Computed properties of Fe6Co5Ni (Cmmm)

The starting structure is that of CoFe (Pm-3m), with 1/6 of the Co replaced by Ni in one ordered arrangement.

How was it computed?
We optimised the atoms and lattice with plane-wave PBE in VASP, keeping the symmetry. For comparison we relaxed it with the machine-learned potential PET-OMat-S.

Computing times, on virtual CPUs of a shared server
Method | k-points | One run
PBE (VASP) | 7×7×12 | 4.3 min on 16 CPUs
PET-OMat-S | n/a | under 1 s on 1 CPU
One run is the wall time to compute the 12-atom cell from scratch, at fixed geometry with those k-points, plus any analysis of its bands, orbitals and charges, which differs between methods.

The density of states is a broadened average over interpolated bands, and can be 20% or more from the value at the Fermi level itself. The spins were started parallel, and another order may lie lower. The k-mesh alone can make changes of about 3% in the density of states, so its trend here is hardly resolved.

Where are the atoms?
data_Fe6Co5Ni
_symmetry_space_group_name_H-M 'Cmmm'
_symmetry_Int_Tables_number 65
_cell_length_a 5.676
_cell_length_b 16.966
_cell_length_c 2.863
_cell_angle_alpha 90
_cell_angle_beta 90
_cell_angle_gamma 90
loop_
_atom_site_label
_atom_site_fract_x
_atom_site_fract_y
_atom_site_fract_z
Fe1 0.25 0.25 0
Fe2 0.252 0.0839 0
Co1 0 0.1658 0.5
Co2 0 0.3331 0.5
Co3 0 0.5 0.5
Ni1 0 0 0.5

What does the calculation predict?
Property | Method and value
Formation energy (eV/atom) | PBE gives −0.036, PET-OMat-S gives −0.033
Spin moment per atom (μB) | PBE gives 2.17
Volume per atom (Å³) | PBE gives 11.49, PET-OMat-S gives 11.48
Bulk modulus (GPa) | PET-OMat-S gives 171
Density of states within 0.4 eV of E_F (states/eV per atom) | PBE gives 0.86

It has no band gap in PBE.

What is known of its stability?
At 0 K, PET-OMat-S finds it unstable, with imaginary vibration in a supercell of 48 atoms (down to 54i cm⁻¹).